Relaxed structures: CdHg3Te4

Shear strain was applied to CdHg3Te4 between [100] and [001]. The strain is the decrease of the right angle between them, in hundredths of a radian. Indices refer to the conventional cell of the ordered crystal (P-4m2). On the cubic axes of the simpler crystal in which Hg and Cd aren't told apart, [001] is of the type <100> and [100] is of the type <110>. Only the atoms relaxed in the strained cells.

CdHg3Te4 (P-4m2), +1.5% shear strain between [100] and [001], relaxed in PBEsol:
{"group": "Pm", "cell": {"a": 4.618, "b": 4.617, "c": 12.927, "beta": 90.86}, "sites": [["Cd", "1a", 0.9975, 0, 0.5], ["Hg", "1a", 0.9973, 0, 0], ["Hg", "1b", 0.4971, 0.5, 0.7498], ["Hg", "1b", 0.4987, 0.5, 0.2502], ["Te", "1a", 0.502, 0, 0.6242], ["Te", "1a", 0.5021, 0, 0.1252], ["Te", "1b", 0.002, 0.5, 0.8748], ["Te", "1b", 0.0032, 0.5, 0.3758]]}

CdHg3Te4 (P-4m2), +3% shear strain between [100] and [001], relaxed in PBEsol:
{"group": "Pm", "cell": {"a": 4.618, "b": 4.617, "c": 12.928, "beta": 91.72}, "sites": [["Cd", "1a", 0.9952, 0, 0.4999], ["Hg", "1a", 0.9948, 0, 0], ["Hg", "1b", 0.4944, 0.5, 0.7498], ["Hg", "1b", 0.4975, 0.5, 0.2502], ["Te", "1a", 0.5038, 0, 0.6242], ["Te", "1a", 0.5042, 0, 0.1252], ["Te", "1b", 0.0038, 0.5, 0.8749], ["Te", "1b", 0.0063, 0.5, 0.3758]]}

CdHg3Te4 (P-4m2), +4.5% shear strain between [100] and [001], relaxed in PBEsol:
{"group": "Pm", "cell": {"a": 4.619, "b": 4.617, "c": 12.93, "beta": 92.58}, "sites": [["Cd", "1a", 0.9929, 0, 0.4999], ["Hg", "1a", 0.9924, 0, 0], ["Hg", "1b", 0.4917, 0.5, 0.7498], ["Hg", "1b", 0.4963, 0.5, 0.2502], ["Te", "1a", 0.5057, 0, 0.6243], ["Te", "1a", 0.5062, 0, 0.1252], ["Te", "1b", 0.0055, 0.5, 0.8749], ["Te", "1b", 0.0093, 0.5, 0.3758]]}
